Computed properties of In3As2Sb (P1)

The starting structure is that of InAs (F-43m), with 1/3 of the As replaced by Sb in one ordered arrangement.

How was it computed?
Structure relaxed by r2SCAN in the program VASP. Relaxed separately: PBEsol (VASP) and the machine-learned potential PET-OMat-S+D3(BJ).

Computing times, on virtual CPUs of a shared Intel Xeon server
Method | k-points | One run
r2SCAN (VASP) | 6×4×3 | 4 min on 6 CPUs
PBEsol (VASP) | 6×4×3 | 3.8 min on 2 CPUs
r2SCAN+D4 (VASP) | 6×4×3 | 11 min on 4 CPUs
HSEsol (VASP) | 4×2×2 | 6.6 min on 16 CPUs
PET-OMat-S+D3(BJ) | n/a | under 1 s on 1 CPU
One run is the wall time to compute the 12-atom cell from scratch, at fixed geometry with those k-points, plus any analysis of its bands, orbitals and charges, which differs between methods.

To within 0.02 Å, the relaxed crystal has the higher symmetry Cm. In a test of crystals so near a higher symmetry, about one in twenty had stopped over 1 meV per atom short of its minimum.

Where are the atoms?
data_In3As2Sb
_symmetry_space_group_name_H-M 'P1'
_symmetry_Int_Tables_number 1
_cell_length_a 4.427
_cell_length_b 7.671
_cell_length_c 11.71
_cell_angle_alpha 70.88
_cell_angle_beta 79.11
_cell_angle_gamma 89.99
loop_
_atom_site_label
_atom_site_fract_x
_atom_site_fract_y
_atom_site_fract_z
As1 0.0003 0.005 0.9994
As2 0.3347 0.9979 0.3306
As3 0.4992 0.4931 0.0016
As4 0.1647 0.5027 0.6708
In1 0.4576 0.12 0.0848
In2 0.7956 0.1174 0.4087
In3 0.1226 0.138 0.7546
In4 0.9655 0.6348 0.0689
In5 0.2874 0.6319 0.4253
In6 0.6211 0.6082 0.758
Sb1 0.6659 0.9963 0.6681
Sb2 0.8354 0.5046 0.3292

What does the calculation predict?
Property | r2SCAN | PBEsol | PET-OMat-S+D3(BJ)
Formation energy (eV/atom) | −0.324 | −0.138 | −0.109
Volume per atom (Å³) | 30.68 | 30.30 | 30.67
Bulk modulus (GPa) | n/a | n/a | 49

It has no band gap in r2SCAN.

What is known of its stability?
At 0 K, PET-OMat-S+D3(BJ) finds no imaginary vibration in a supercell of 24 atoms.